Magnetic moments of Nd5Co2In4 (Pbam)

The starting structure is that of Tb5Ni2In4 (Pbam), with Tb replaced by Nd, and Ni replaced by Co.

Method
VASP relaxed the atoms and the lattice in PBE, with PBE PAW potentials (Co, In_d, Nd_3), a 520 eV cutoff, Gaussian smearing of 0.1 eV and 3×2×7 k-points along the computed cell's own vectors. The spins are collinear and spin–orbit coupling is left out, so no moment has an orbital part. An atom's moment is the part within a sphere round it, so the atoms' moments needn't add up to the cell's.

Computing times, on virtual CPUs of a shared Intel Xeon server
Method | k-points | Work | Runs | Total CPU time
PBE (VASP) | 3×2×7 | 1 cell of 22 atoms, relaxed | 5 | 12 h
A total includes any relaxation, mostly from another method's geometry, and further runs for band edges, spin states, other properties or references, whose cells and meshes can differ.

The 4f electrons of Nd are frozen in the core, as in Nd³⁺, so no computed moment includes theirs. By Hund's rules the free ion has 3.27 μB, from spin and orbit together, and a crystal's field can lower that. The PBE formation energy is against the pure elements, each relaxed by the same method, and has no fitted corrections. In a test on known compounds, such values lay typically 0.05 eV per atom from measured enthalpies, and over 0.18 in one case of ten. It doesn't show whether the crystal is stable against other compounds.

Structure
The crystal is orthorhombic (Pbam). Its 22-atom cell in fractional coordinates:
a, b, c = 8.198, 18.426, 3.717 Å; α, β, γ = 90°, 90°, 90°
Co 0.5103 0.1944 0.5
Co 0.4897 0.8056 0.5
Co 0.9897 0.6944 0.5
Co 0.0103 0.3056 0.5
In 0.7063 0.9284 0.5
In 0.2937 0.0716 0.5
In 0.7937 0.4284 0.5
In 0.2063 0.5716 0.5
In 0.5589 0.6523 0.5
In 0.4411 0.3477 0.5
In 0.9411 0.1523 0.5
In 0.0589 0.8477 0.5
Nd 0.5 0.5 0
Nd 0 0 0
Nd 0.7501 0.277 0
Nd 0.2499 0.723 0
Nd 0.7499 0.777 0
Nd 0.2501 0.223 0
Nd 0.6171 0.0909 0
Nd 0.3829 0.9091 0
Nd 0.8829 0.5909 0
Nd 0.1171 0.4091 0

Spin moments in μB, without the 4f electrons of Nd, in the same order of atoms:
PBE: 0.00 0.00 0.00 0.00 0.00 0.00 0.00 0.00 0.00 0.00 0.00 0.00 0.00 0.00 0.00 0.00 0.00 0.00 0.00 0.00 0.00 0.00

Results
Property | Method and value
Net spin moment of the 22-atom cell, without the 4f electrons of Nd | PBE gives 0.00 μB
Formation energy | PBE gives −0.383 eV/atom
Volume | PBE gives 25.52 Å³ per atom

In PBE the state given has no atom with a moment of 0.1 μB or more, and no gap or one of under 0.1 eV. Its spins started with sizes of 2.5 μB on Co. The crystal was first relaxed from a start with parallel spins, and two other patterns of signs were then tried at that geometry. Both ended with much the same moments as the first. An order that wasn't tried may lie lower. The relaxation kept the symmetry of the atoms and their starting spins. Any distortions of under 0.02 Å were then averaged out.